Computed properties of CdSnSeTe (P63mc)

The starting structure is that of InSe (P6_3/mmc), with half of the Se replaced by Te and In replaced by equal parts of Cd and Sn in one ordered arrangement.

Method
Structure relaxed by r2SCAN+rVV10 in the program VASP. Also run on that structure: the hybrid HSE06 (VASP). Relaxed separately: rev-vdW-DF2 (VASP).

Computing times, on virtual CPUs of a shared Intel Xeon server
Method | k-points | One run
r2SCAN+rVV10 (VASP) | 7×7×2 | not given
rev-vdW-DF2 (VASP) | 7×7×2 | not given
GLLB-SC (GPAW) | 7×7×2 | 62 s on 2 CPUs
HLE17 (VASP) | 7×7×2 | not given
LC-ωPBE (VASP) | 4×4×1 | not given
HSE06 (VASP) | 4×4×1 | not given
One run is the wall time to compute the 8-atom cell from scratch, at fixed geometry with those k-points, plus any analysis of its bands, orbitals and charges, which differs between methods. Semilocal runs correct the energies, forces and stresses of HSE06 (VASP) for a coarse k-mesh, and a single run's time leaves them out.

Spin-orbit coupling is left out of the properties listed below, though the crystal holds Te. The HSE06 k-mesh is coarse, which can put its gap about 0.05 eV off.

Structure
The crystal is hexagonal (P63mc). Its primitive cell in JSON:
{"lattice_angstrom": [[4.2578, 0.0, 0.0], [-2.1289, 3.6873, 0.0], [0.0, 0.0, 16.8996]], "species": ["Se", "Se", "Cd", "Cd", "Sn", "Sn", "Te", "Te"], "fractional": [[0.3333, 0.6667, 0.6038], [0.6667, 0.3333, 0.1038], [0.6667, 0.3333, 0.6512], [0.3333, 0.6667, 0.1512], [0.3333, 0.6667, 0.3256], [0.6667, 0.3333, 0.8256], [0.6667, 0.3333, 0.4194], [0.3333, 0.6667, 0.9194]]}

Properties
Property | Method and value
Band gap (eV) | r2SCAN+rVV10 gives 0.56, HSE06 gives 0.79, rev-vdW-DF2 gives 0.36
Formation energy (eV/atom) | r2SCAN+rVV10 gives −0.340, rev-vdW-DF2 gives −0.271
Volume per atom (Å³) | r2SCAN+rVV10 gives 33.17, rev-vdW-DF2 gives 33.54
Harmonic-mean electron mass (m_e) | r2SCAN+rVV10 gives 0.128, HSE06 gives 0.125, rev-vdW-DF2 gives 0.166

In r2SCAN+rVV10 the gap is indirect; the valence edge is mainly Te p and Se p; the conduction edge is mainly Sn p and Se p. LC-ωPBE typically makes a semiconductor's gap 4.5 eV too wide. The hybrid LC-ωPBE in the program VASP disagrees on the band gap, giving 4.58 eV.